Computed properties of ReW2S2Se4 (P3m1)

This crystal was derived from TaMo2S2Se4 (P3m1) by replacing Mo by Ti, then replacing Ta by Re, then replacing Ti by W.

Method
Structure relaxed by r2SCAN+rVV10 in the program VASP. Relaxed separately: rev-vdW-DF2 (VASP).

Computing times, on virtual CPUs of a shared Intel Xeon server
Method | k-points | One run
r2SCAN+rVV10 (VASP) | 11×11×2 | 4.4 min on 4 CPUs
rev-vdW-DF2 (VASP) | 11×11×2 | 1.9 min on 6 CPUs
TASK (VASP) | 11×11×2 | 5.6 min on 1 CPU
TPSS (VASP) | 11×11×2 | 14 min on 1 CPU
One run is the wall time to compute the 9-atom cell from scratch, at fixed geometry with those k-points, plus any analysis of its bands, orbitals and charges, which differs between methods.

A machine-learned potential finds that this structure, once disturbed, distorts and gains at least 33 meV per atom. The formation energy's elemental references include the S8 molecule. The density of states is a broadened average over interpolated bands, and can be 20% or more from the value at the Fermi level itself.

Structure
data_ReW2S2Se4
_symmetry_space_group_name_H-M 'P3m1'
_symmetry_Int_Tables_number 156
_cell_length_a 3.301
_cell_length_b 3.301
_cell_length_c 19.735
_cell_angle_alpha 90
_cell_angle_beta 90
_cell_angle_gamma 120
loop_
_atom_site_label
_atom_site_fract_x
_atom_site_fract_y
_atom_site_fract_z
S1 0.3333 0.6667 0.0706
S2 0.3333 0.6667 0.9246
Se1 0 0 0.5956
Se2 0 0 0.7647
Se3 0.3333 0.6667 0.2618
Se4 0.3333 0.6667 0.4309
W1 0 0 0.3463
W2 0.3333 0.6667 0.6801
Re1 0 0 0.9976

Properties
Property | r2SCAN+rVV10 | rev-vdW-DF2
Formation energy (eV/atom) | −0.525 | −0.483
Volume per atom (Å³) | 20.69 | 20.51
Density of states at E_F (states/eV per atom) | 0.24 | 0.31

It has no band gap in r2SCAN+rVV10, and the states at the Fermi level are mainly Re d. The hybrid HSE06 in the program VASP has no result, as it failed a test of convergence.